Computed properties of AlAsO4 (P3221)

AlAsO4 was derived from AlPO4 (P3221) by replacing P by As.

Quantum ESPRESSO relaxed the cell in PBE, with GBRV 1.5 ultrasoft PBE pseudopotentials, cutoffs of 45 Ry for the orbitals and 360 Ry for the density, and Gaussian smearing of 0.02 eV. That geometry also served for the hybrid HSE06 (VASP) and r2SCAN+rVV10 (VASP). A copy was also relaxed with the machine-learned potential SevenNet-l3i5.

Computing times, on virtual CPUs of a shared server
Method | k-points | One run
PBE (Quantum ESPRESSO) | 5×5×2 | 2.9 min on 2 CPUs
r2SCAN+rVV10 (VASP) | 5×5×2 | not given
HSE06 (VASP) | 3×3×1 | not given
SevenNet-l3i5 | n/a | 1 s on 1 CPU
One run is the wall time to compute the 18-atom cell from scratch, at fixed geometry with those k-points, plus any analysis of its bands, orbitals and charges, which differs between methods.

The crystal is trigonal, P3221 (No. 154), with a = 5.137 Å, c = 11.482 Å. Its sites are O 6c (0.4042, 0.2850, 0.1189), 6c (0.2927, 0.4049, 0.3855); Al 3a (0, 0.4607, 1/3); As 3b (0.4592, 0, 0.1667). Al has 4 O at 1.77 Å; As has 4 O at 1.71 to 1.72 Å.

Band gap (eV): PBE gives 3.83, HSE06 gives 5.67, r2SCAN+rVV10 gives 4.36
Formation energy (eV/atom): PBE gives −1.906, SevenNet-l3i5 gives −1.976
Volume per atom (Å³): PBE gives 14.58, SevenNet-l3i5 gives 14.50
Bulk modulus (GPa): SevenNet-l3i5 gives 31
Harmonic-mean electron mass (m_e): PBE gives 0.530

In PBE the gap is nearly direct; the valence edge is mainly O p.

The measured lattice constant a is 5.027 Å at 293 K (Goiffon et al., 1983), while PBE gives 5.137 Å. The measured lattice constant c is 11.213 Å at 293 K (Goiffon et al., 1983), while PBE gives 11.482 Å. The measured volume per atom is 13.63 Å³ at 293 K (Goiffon et al., 1983), while PBE gives 14.58 Å³.

At 0 K, SevenNet-l3i5 finds no imaginary vibration in a supercell of 72 atoms.